Relaxed structures: Sc2Co4BCSi2

In Sc2Co4BCSi2, every Co atom was replaced by Ni or Ru. Each began in the structure of Sc2Co4BCSi2, and the atoms and the lattice relaxed within its symmetry.

Sc2Co4BCSi2 (Amm2), relaxed in AM05 (VASP):
{"group": "Amm2", "cell": {"a": 5.032, "b": 5.028, "c": 8.806}, "sites": [["B", "2a", 0, 0, 0.3792], ["C", "2b", 0.5, 0, 0.8832], ["Co", "8f", 0.2553, 0.246, 0.7704], ["Sc", "2a", 0, 0, 0.0002], ["Sc", "2b", 0.5, 0, 0.4974], ["Si", "2a", 0, 0, 0.6206], ["Si", "2b", 0.5, 0, 0.1172]]}

Sc2Co4BCSi2 (Amm2), relaxed in vdW-DF3-opt2 (Quantum ESPRESSO):
{"group": "Amm2", "cell": {"a": 5.062, "b": 5.058, "c": 8.826}, "sites": [["B", "2a", 0, 0, 0.6206], ["C", "2b", 0.5, 0, 0.1158], ["Co", "8f", 0.255, 0.2463, 0.2298], ["Sc", "2a", 0, 0, 0.0001], ["Sc", "2b", 0.5, 0, 0.5028], ["Si", "2a", 0, 0, 0.3795], ["Si", "2b", 0.5, 0, 0.8825]]}

Sc2Co4BCSi2 (Amm2), relaxed in LDA (SIESTA):
{"group": "Amm2", "cell": {"a": 5.007, "b": 5.001, "c": 8.748}, "sites": [["B", "2a", 0, 0, 0.6206], ["C", "2b", 0.5, 0, 0.1158], ["Co", "8f", 0.2552, 0.2462, 0.2298], ["Sc", "2a", 0, 0, 0.9999], ["Sc", "2b", 0.5, 0, 0.5026], ["Si", "2a", 0, 0, 0.3795], ["Si", "2b", 0.5, 0, 0.8832]]}

Sc2Ni4BCSi2 (Amm2), relaxed in PBEsol (our DFT code):
{"group": "Amm2", "cell": {"a": 5.061, "b": 5.055, "c": 8.903}, "sites": [["B", "2a", 0, 0, 0.3848], ["C", "2b", 0.5, 0, 0.8981], ["Ni", "8f", 0.2545, 0.2464, 0.7682], ["Sc", "2a", 0, 0, 0.0009], ["Sc", "2b", 0.5, 0, 0.4967], ["Si", "2a", 0, 0, 0.6137], ["Si", "2b", 0.5, 0, 0.1125]]}

Sc2Ni4BCSi2 (Amm2), relaxed in AM05 (VASP):
{"group": "Amm2", "cell": {"a": 5.059, "b": 5.053, "c": 8.895}, "sites": [["B", "2a", 0, 0, 0.3844], ["C", "2b", 0.5, 0, 0.8979], ["Ni", "8f", 0.2546, 0.2462, 0.7683], ["Sc", "2a", 0, 0, 0.0011], ["Sc", "2b", 0.5, 0, 0.4967], ["Si", "2a", 0, 0, 0.6136], ["Si", "2b", 0.5, 0, 0.1124]]}

Sc2Ni4BCSi2 (Amm2), relaxed in vdW-DF3-opt2 (Quantum ESPRESSO):
{"group": "Amm2", "cell": {"a": 5.089, "b": 5.084, "c": 8.934}, "sites": [["B", "2a", 0, 0, 0.3851], ["C", "2b", 0.5, 0, 0.8996], ["Ni", "8f", 0.254, 0.2465, 0.7679], ["Sc", "2a", 0, 0, 0.0007], ["Sc", "2b", 0.5, 0, 0.4961], ["Si", "2a", 0, 0, 0.6133], ["Si", "2b", 0.5, 0, 0.1129]]}

Sc2Ni4BCSi2 (Amm2), relaxed in HSE06 (our DFT code):
{"group": "Amm2", "cell": {"a": 5.06, "b": 5.062, "c": 8.973}, "sites": [["B", "2a", 0, 0, 0.6129], ["C", "2b", 0.5, 0, 0.0936], ["Ni", "8f", 0.2535, 0.2467, 0.2336], ["Sc", "2a", 0, 0, 0.0006], ["Sc", "2b", 0.5, 0, 0.5069], ["Si", "2a", 0, 0, 0.3868], ["Si", "2b", 0.5, 0, 0.8855]]}

Sc2Ru4BCSi2 (Amm2), relaxed in PBEsol (our DFT code):
{"group": "Amm2", "cell": {"a": 5.657, "b": 5.652, "c": 8.179}, "sites": [["B", "2a", 0, 0, 0.6392], ["C", "2b", 0.5, 0, 0.1342], ["Ru", "8f", 0.2541, 0.2478, 0.2294], ["Sc", "2a", 0, 0, 0.9769], ["Sc", "2b", 0.5, 0, 0.4788], ["Si", "2a", 0, 0, 0.3836], ["Si", "2b", 0.5, 0, 0.8901]]}

Sc2Ru4BCSi2 (Amm2), relaxed in AM05 (VASP):
{"group": "Amm2", "cell": {"a": 5.649, "b": 5.644, "c": 8.175}, "sites": [["B", "2a", 0, 0, 0.3606], ["C", "2b", 0.5, 0, 0.8654], ["Ru", "8f", 0.2541, 0.2477, 0.7707], ["Sc", "2a", 0, 0, 0.0234], ["Sc", "2b", 0.5, 0, 0.5213], ["Si", "2a", 0, 0, 0.6162], ["Si", "2b", 0.5, 0, 0.1096]]}

Sc2Ru4BCSi2 (Amm2), relaxed in vdW-DF3-opt2 (Quantum ESPRESSO):
{"group": "Amm2", "cell": {"a": 5.7, "b": 5.695, "c": 8.161}, "sites": [["B", "2a", 0, 0, 0.3604], ["C", "2b", 0.5, 0, 0.8664], ["Ru", "8f", 0.2539, 0.248, 0.7705], ["Sc", "2a", 0, 0, 0.0232], ["Sc", "2b", 0.5, 0, 0.5218], ["Si", "2a", 0, 0, 0.6159], ["Si", "2b", 0.5, 0, 0.1096]]}

Sc2Ru4BCSi2 (Amm2), relaxed in HSE06 (our DFT code):
{"group": "Amm2", "cell": {"a": 5.701, "b": 5.695, "c": 8.062}, "sites": [["B", "2a", 0, 0, 0.357], ["C", "2b", 0.5, 0, 0.8632], ["Ru", "8f", 0.2539, 0.2482, 0.7702], ["Sc", "2a", 0, 0, 0.0257], ["Sc", "2b", 0.5, 0, 0.5259], ["Si", "2a", 0, 0, 0.6171], ["Si", "2b", 0.5, 0, 0.11]]}

Sc2Ru4BCSi2 (Amm2), relaxed in LDA (SIESTA):
{"group": "Amm2", "cell": {"a": 5.636, "b": 5.631, "c": 8.12}, "sites": [["B", "2a", 0, 0, 0.3604], ["C", "2b", 0.5, 0, 0.8667], ["Ru", "8f", 0.254, 0.2479, 0.7708], ["Sc", "2a", 0, 0, 0.0228], ["Sc", "2b", 0.5, 0, 0.5216], ["Si", "2a", 0, 0, 0.6155], ["Si", "2b", 0.5, 0, 0.1091]]}

Sc2Ru4BCSi2 (Amm2), held on the lattice of Sc2Co4BCSi2, relaxed in r2SCAN (our DFT code):
{"group": "Amm2", "cell": {"a": 5.066, "b": 5.062, "c": 8.827}, "sites": [["B", "2a", 0, 0, 0.3903], ["C", "2b", 0.5, 0, 0.8945], ["Ru", "8f", 0.2529, 0.2489, 0.7688], ["Sc", "2a", 0, 0, 0.0014], ["Sc", "2b", 0.5, 0, 0.5007], ["Si", "2a", 0, 0, 0.6107], ["Si", "2b", 0.5, 0, 0.1067]]}

Sc2Ru4BCSi2 (Amm2), held on the lattice of Sc2Co4BCSi2, relaxed in PBEsol (our DFT code):
{"group": "Amm2", "cell": {"a": 5.038, "b": 5.034, "c": 8.809}, "sites": [["B", "2a", 0, 0, 0.3902], ["C", "2b", 0.5, 0, 0.8927], ["Ru", "8f", 0.2528, 0.249, 0.7694], ["Sc", "2a", 0, 0, 0.0023], ["Sc", "2b", 0.5, 0, 0.5018], ["Si", "2a", 0, 0, 0.6096], ["Si", "2b", 0.5, 0, 0.1052]]}

Sc2Ru4BCSi2 (Amm2), held on the lattice of Sc2Co4BCSi2, relaxed in AM05 (VASP):
{"group": "Amm2", "cell": {"a": 5.031, "b": 5.027, "c": 8.807}, "sites": [["B", "2a", 0, 0, 0.3901], ["C", "2b", 0.5, 0, 0.8924], ["Ru", "8f", 0.2529, 0.249, 0.7695], ["Sc", "2a", 0, 0, 0.0025], ["Sc", "2b", 0.5, 0, 0.502], ["Si", "2a", 0, 0, 0.6096], ["Si", "2b", 0.5, 0, 0.105]]}

Sc2Ru4BCSi2 (Amm2), held on the lattice of Sc2Co4BCSi2, relaxed in vdW-DF3-opt2 (Quantum ESPRESSO):
{"group": "Amm2", "cell": {"a": 5.062, "b": 5.058, "c": 8.826}, "sites": [["B", "2a", 0, 0, 0.3903], ["C", "2b", 0.5, 0, 0.8935], ["Ru", "8f", 0.2527, 0.249, 0.7693], ["Sc", "2a", 0, 0, 0.0022], ["Sc", "2b", 0.5, 0, 0.5016], ["Si", "2a", 0, 0, 0.6094], ["Si", "2b", 0.5, 0, 0.1053]]}

Sc2Ru4BCSi2 (Amm2), held on the lattice of Sc2Co4BCSi2, relaxed in HSE06 (our DFT code):
{"group": "Amm2", "cell": {"a": 5.073, "b": 5.068, "c": 8.699}, "sites": [["B", "2a", 0, 0, 0.3877], ["C", "2b", 0.5, 0, 0.8921], ["Ru", "8f", 0.253, 0.2488, 0.7692], ["Sc", "2a", 0, 0, 0.0018], ["Sc", "2b", 0.5, 0, 0.5012], ["Si", "2a", 0, 0, 0.6121], ["Si", "2b", 0.5, 0, 0.1078]]}
